Relaxed structures: TaCo2

The amount of Fe in TaCo2 was varied, by putting it in place of one Co atom (site 2 of 2) in cells of 36 and 12 atoms. In each cell the atoms and the lattice relaxed.

TaCo2 (P63/mmc), relaxed in PBEsol (VASP):
{"group": "P6_3/mmc", "cell": {"a": 4.693, "c": 7.659}, "sites": [["Co", "2a", 0, 0, 0], ["Co", "6h", 0.1676, 0.3353, 0.75], ["Ta", "4f", "1/3", "2/3", 0.0658]]}

Fe substituting for Co (site 2 of 2) in TaCo2 (P63/mmc), 4.17% Fe, spin-polarized, relaxed in PBEsol (VASP):
{"group": "P-31m", "cell": {"a": 8.14, "c": 7.647}, "sites": [["Co", "1a", 0, 0, 0], ["Co", "2c", "1/3", "2/3", 0], ["Co", "2d", "1/3", "2/3", 0.5], ["Co", "6k", 0, 0.1676, 0.748], ["Co", "12l", 0.1655, 0.4986, 0.7502], ["Fe", "1b", 0, 0, 0.5], ["Ta", "6k", 0, 0.3331, 0.0658], ["Ta", "6k", 0, 0.3347, 0.4348]]}

Fe substituting for Co (site 2 of 2) in TaCo2 (P63/mmc), 12.5% Fe, spin-polarized, relaxed in PBEsol (VASP):
{"group": "P-3m1", "cell": {"a": 4.705, "c": 7.642}, "sites": [["Co", "1a", 0, 0, 0], ["Co", "6i", 0.168, 0.3361, 0.749], ["Fe", "1b", 0, 0, 0.5], ["Ta", "2d", "1/3", "2/3", 0.0666], ["Ta", "2d", "1/3", "2/3", 0.4358]]}
